BaMgAu2Si2 (P-3m1)

This crystal was built from BaMgAu2Al2 (P-3m1) by replacing Al by Si.

How was it computed?
Structure relaxed by r2SCAN in our DFT code. Relaxed separately: PBEsol (our DFT code).

Computing times, on virtual CPUs of a shared AMD EPYC server
Method | k-points | One run
r2SCAN (our DFT code) | 9×9×5 | 34 s on 1 CPU
PBEsol (our DFT code) | 9×9×5 | 21 s on 1 CPU
MGGAC (VASP) | 9×9×5 | not given
r2SCAN+D3(BJ) (GPAW) | 9×9×5 | not given
HSE06 (our DFT code) | 7×7×4 | 65 s on 2 CPUs
One run is the wall time to compute the 6-atom cell from scratch, at fixed geometry with those k-points, plus any analysis of its bands, orbitals and charges, which differs between methods.

The plasma energy is the unscreened one, from the bands' slopes on the Fermi surface, which was sampled on a fine grid of its own, and not on the k-mesh. It is not the plasmon's energy, which is shifted by transitions between bands. Among metals that have been measured, Drude fits to optical data mostly come within 10% of such values for simple and noble metals. They are up to about 40% lower for transition metals and their compounds, and lower still for strongly correlated ones. The mean over directions is a root mean square. Spin-orbit coupling can matter with Au: in tests on metals with 5d elements, it lowered the plasma energy by 5% typically and 17% at most. The resistivity is only the part that phonons cause in a perfect, ordered crystal, by the Boltzmann equation with harmonic phonons and no thermal expansion. In tests, half of 74 compounds measured 1.1 to 2 times r2SCAN's value, or 1.2 to 2.1 times PBEsol's, in part from their defects. A quarter measured more, carbides often several times as much, and a few about a third less than was computed. Spin-orbit coupling is left out, and can matter with Au: in tests with Ta, W, Re, Ir and Pt, leaving it out put the resistivity 4 to 36% low. The mean over directions is the inverse of the mean conductivity, and is near a polycrystal's value.

Where are the atoms?
The crystal is trigonal (P-3m1). Its primitive cell in fractional coordinates:
a, b, c = 4.347, 4.347, 7.94 Å; α, β, γ = 90°, 90°, 120°
Mg 0 0 0.5
Si 0.3333 0.6667 0.7034
Si 0.6667 0.3333 0.2966
Ba 0 0 0
Au 0.3333 0.6667 0.3269
Au 0.6667 0.3333 0.6731

What does the calculation predict?
Method | Formation energy (eV/atom) | Volume per atom (Å³) | Resistivity from phonons at 300 K (mean over directions), in μΩ cm | Drude plasma energy (mean over directions), in eV
r2SCAN | −0.524 | 21.66 | n/a | 4.60
PBEsol | −0.537 | 21.08 | 39.9 | 4.58

It has no band gap in r2SCAN. It has none in HSE06 either.

What is known of its stability?
At 0 K, PBEsol finds no imaginary vibration in a supercell of 108 atoms.